Computed properties of CsNS (Amm2)

This crystal was modelled from CsNO (Amm2; itself made from CsO2 by substitution) by replacing O by S.

Method
We optimised the atoms and lattice with plane-wave r2SCAN in our DFT code, keeping the symmetry. For comparison we relaxed it with PBEsol (our DFT code) and r2SCAN+D4 (VASP).

Computing times, on virtual CPUs of a shared Intel Xeon (Granite Rapids) server
Method | k-points | One run
r2SCAN (our DFT code) | 10×9×9 | 2.2 min on 1 CPU
r2SCAN (VASP) | 10×9×9 | not given
PBEsol (our DFT code) | 10×9×9 | 57 s on 1 CPU
r2SCAN+D4 (VASP) | 10×9×9 | not given
HSE03 (our DFT code) | 6×5×5 | 2.6 min on 1 CPU
One run is the wall time to compute the 3-atom cell from scratch, at fixed geometry with those k-points, plus any analysis of its bands, orbitals and charges, which differs between methods.

A machine-learned potential finds that this structure, once disturbed, distorts and gains at least 28 meV per atom. The formation energy's elemental references include the S8 molecule. The Fermi velocity is from interpolated bands, which at times puts it 10 to 20% too low. The density of states is a broadened average over interpolated bands, and can be 20% or more from the value at the Fermi level itself.

Structure
The crystal is orthorhombic (Amm2). Its primitive cell in extended XYZ format, in Å:
3
Lattice="3.7089 0 0 0 2.9433 3.5808 0 -2.9433 3.5808" pbc="T T T"
N 1.854 0 0.862
S 1.854 0 6.471
Cs 0 0 3.409

Properties
Property | Method and value
Formation energy (eV/atom) | r2SCAN gives 0.007, PBEsol gives 0.031, r2SCAN+D4 gives −0.064
Volume per atom (Å³) | r2SCAN gives 26.06, PBEsol gives 24.36, r2SCAN+D4 gives 25.60
Density of states at E_F (states/eV per atom) | r2SCAN gives 0.92, PBEsol gives 0.85, r2SCAN+D4 gives 0.90
Highest phonon at Γ (cm⁻¹) | r2SCAN gives 1073, PBEsol gives 1056
Mean Fermi velocity (10⁵ m/s) | r2SCAN gives 3.0, PBEsol gives 3.2, r2SCAN+D4 gives 3.1

It has no band gap in r2SCAN, and the states at the Fermi level are mainly N p and S p. The machine-learned potential MACE-MPA-0 has no result, as it relaxes the crystal to another structure.

Stability
At 0 K, r2SCAN finds no imaginary vibration at the zone centre, though PBEsol finds almost no stiffness against one strain.